Relaxed structures: HfSnS4

In HfSnS4, every Hf atom was replaced by Ti, Zr, Nb or Mo. Each began in the structure of HfSnS4, and the atoms and the lattice relaxed within its symmetry.

HfSnS4 (C2/m), relaxed in rev-vdW-DF2 (VASP):
{"group": "C2/m", "cell": {"a": 13.232, "b": 3.641, "c": 6.395, "beta": 117.68}, "sites": [["Hf", "2a", 0, 0, 0], ["S", "4i", 0.1249, 0.5, 0.9624], ["S", "4i", 0.1258, 0, 0.4544], ["Sn", "2d", 0, 0.5, 0.5]]}

TiSnS4 (C2/m), relaxed in rev-vdW-DF2 (VASP):
{"group": "C2/m", "cell": {"a": 12.876, "b": 3.544, "c": 6.282, "beta": 118.06}, "sites": [["S", "4i", 0.1242, 0.5, 0.9708], ["S", "4i", 0.1275, 0, 0.4434], ["Sn", "2d", 0, 0.5, 0.5], ["Ti", "2a", 0, 0, 0]]}

ZrSnS4 (C2/m), relaxed in rev-vdW-DF2 (VASP):
{"group": "C2/m", "cell": {"a": 13.195, "b": 3.66, "c": 6.438, "beta": 117.76}, "sites": [["S", "4i", 0.1258, 0.5, 0.9607], ["S", "4i", 0.1265, 0, 0.4575], ["Sn", "2d", 0, 0.5, 0.5], ["Zr", "2a", 0, 0, 0]]}

NbSnS4 (C2/m), unstable to distortion according to a learned potential, relaxed in rev-vdW-DF2 (VASP):
{"group": "C2/m", "cell": {"a": 12.996, "b": 3.541, "c": 6.485, "beta": 119.69}, "sites": [["Nb", "2a", 0, 0, 0], ["S", "4i", 0.1274, 0.5, 0.2825], ["S", "4i", 0.1285, 0, 0.8196], ["Sn", "2d", 0, 0.5, 0.5]]}

MoSnS4 (C2/m), unstable to distortion according to a learned potential, relaxed in rev-vdW-DF2 (VASP):
{"group": "C2/m", "cell": {"a": 12.645, "b": 3.456, "c": 6.513, "beta": 119.25}, "sites": [["Mo", "2a", 0, 0, 0], ["S", "4i", 0.1282, 0.5, 0.2793], ["S", "4i", 0.1293, 0, 0.8297], ["Sn", "2d", 0, 0.5, 0.5]]}

TiSnS4 (C2/m), held on the lattice of HfSnS4, relaxed in rev-vdW-DF2 (VASP):
{"group": "C2/m", "cell": {"a": 13.232, "b": 3.641, "c": 6.394, "beta": 117.68}, "sites": [["S", "4i", 0.1179, 0.5, 0.9652], ["S", "4i", 0.1215, 0, 0.4377], ["Sn", "2d", 0, 0.5, 0.5], ["Ti", "2a", 0, 0, 0]]}
